Relaxed structures: Ca2Zr3O8

In Ca2Zr3O8, every Ca atom was replaced by Mg, Zn, Cd or Pb. Each began in the structure of Ca2Zr3O8, and the atoms and the lattice relaxed within its symmetry.

Ca2Zr3O8 (C2/m), relaxed in PBEsol (VASP):
{"group": "C2/m", "cell": {"a": 11.241, "b": 6.487, "c": 5.401, "beta": 111.16}, "sites": [["Ca", "4i", 0.2203, 0.5, 0.1506], ["O", "4i", 0.1022, 0, 0.414], ["O", "4i", 0.1034, 0.5, 0.4305], ["O", "8j", 0.1115, 0.2186, 0.8978], ["Zr", "2a", 0, 0, 0], ["Zr", "4h", 0, 0.2636, 0.5]]}

Mg2Zr3O8 (C2/m), relaxed in PBEsol (VASP):
{"group": "C2/m", "cell": {"a": 9.964, "b": 6.256, "c": 5.446, "beta": 100.69}, "sites": [["Mg", "4i", 0.2026, 0.5, 0.0738], ["O", "4i", 0.1023, 0.5, 0.3612], ["O", "4i", 0.1033, 0, 0.3646], ["O", "8j", 0.1241, 0.2264, 0.8635], ["Zr", "2a", 0, 0, 0], ["Zr", "4h", 0, 0.2579, 0.5]]}

Zn2Zr3O8 (C2/m), unstable to distortion according to a learned potential, relaxed in PBEsol (VASP):
{"group": "C2/m", "cell": {"a": 9.713, "b": 6.259, "c": 5.492, "beta": 99.33}, "sites": [["O", "4i", 0.1031, 0, 0.3588], ["O", "4i", 0.1049, 0.5, 0.3592], ["O", "8j", 0.124, 0.231, 0.8591], ["Zn", "4i", 0.1954, 0.5, 0.0623], ["Zr", "2a", 0, 0, 0], ["Zr", "4h", 0, 0.2568, 0.5]]}

Cd2Zr3O8 (C2/m), relaxed in PBEsol (VASP):
{"group": "C2/m", "cell": {"a": 10.577, "b": 6.426, "c": 5.527, "beta": 103.17}, "sites": [["Cd", "4i", 0.2056, 0.5, 0.0962], ["O", "4i", 0.0963, 0, 0.3718], ["O", "4i", 0.102, 0.5, 0.3967], ["O", "8j", 0.1136, 0.2237, 0.8672], ["Zr", "2a", 0, 0, 0], ["Zr", "4h", 0, 0.2574, 0.5]]}

Pb2Zr3O8 (C2/m), held on the lattice of Ca2Zr3O8, relaxed in r2SCAN (VASP):
{"group": "C2/m", "cell": {"a": 11.325, "b": 6.522, "c": 5.428, "beta": 111.21}, "sites": [["O", "4i", 0.0986, 0, 0.408], ["O", "4i", 0.1111, 0.5, 0.473], ["O", "8j", 0.1033, 0.2214, 0.8959], ["Pb", "4i", 0.2131, 0.5, 0.1573], ["Zr", "2a", 0, 0, 0], ["Zr", "4h", 0, 0.2618, 0.5]]}

Pb2Zr3O8 (C2/m), held on the lattice of Ca2Zr3O8, relaxed in PBEsol (VASP):
{"group": "C2/m", "cell": {"a": 11.241, "b": 6.487, "c": 5.401, "beta": 111.16}, "sites": [["O", "4i", 0.0992, 0, 0.4083], ["O", "4i", 0.1119, 0.5, 0.4738], ["O", "8j", 0.1043, 0.2213, 0.8965], ["Pb", "4i", 0.2139, 0.5, 0.1577], ["Zr", "2a", 0, 0, 0], ["Zr", "4h", 0, 0.2617, 0.5]]}
